Crystal record: Co7Cu3 (Amm2)

The starting structure is that of Co (P6_3/mmc), with 3/10 of the Co replaced by Cu in one ordered arrangement.

How was it computed?
The DFT code relaxed the cell in PBEsol, with the DFT code's soft PAW datasets, plane waves to 420 eV, Gaussian smearing of 0.1 eV. A copy was also relaxed with the machine-learned potential PET-OMat-S.

Computing times, on virtual CPUs of a shared Intel Xeon (Granite Rapids) server
Method | k-points | One run
PBEsol | 13×8×13 | 3.1 min on 16 CPUs
PET-OMat-S | n/a | under 1 s on 1 CPU
One run is the wall time to compute the 10-atom cell from scratch, at fixed geometry with those k-points, plus any analysis of its bands, orbitals and charges, which differs between methods.

The density of states is a broadened average over interpolated bands, and can be 20% or more from the value at the Fermi level itself. Bulk Co7Cu3 was computed with parallel spins. At its relaxed geometry under PBEsol, the lower of two antiparallel starts ends within 15 meV per magnetic atom, so the true order is left open. The k-mesh alone can make changes of about 3% in the density of states, so its trend here is hardly resolved.

Where are the atoms?
data_Co7Cu3
_symmetry_space_group_name_H-M 'Amm2'
_symmetry_Int_Tables_number 38
_cell_length_a 4.01
_cell_length_b 2.454
_cell_length_c 21.637
_cell_angle_alpha 90
_cell_angle_beta 90
_cell_angle_gamma 90
loop_
_atom_site_label
_atom_site_fract_x
_atom_site_fract_y
_atom_site_fract_z
Co1 0 0 0.3306
Co2 0.5 0 0.8631
Co3 0 0 0.7343
Co4 0.5 0 0.2668
Co5 0.5 0 0.6683
Co6 0 0 0.5345
Co7 0.5 0 0.0691
Cu1 0 0 0.932
Cu2 0.5 0 0.467
Cu3 0 0 0.1342

What does the calculation predict?
Property | PBEsol | PET-OMat-S
Formation energy (eV/atom) | 0.089 | 0.092
Spin moment per atom (μB) | 1.10 | n/a
Volume per atom (Å³) | 10.65 | 11.12
Bulk modulus (GPa) | n/a | 175
Density of states at E_F (states/eV per atom) | 0.80 | n/a

It has no band gap in PBEsol, and the states at the Fermi level are mainly Co d.

What is known of its stability?
At 0 K, PET-OMat-S finds no imaginary vibration in a supercell of 80 atoms. In PBEsol it is unstable against its elements.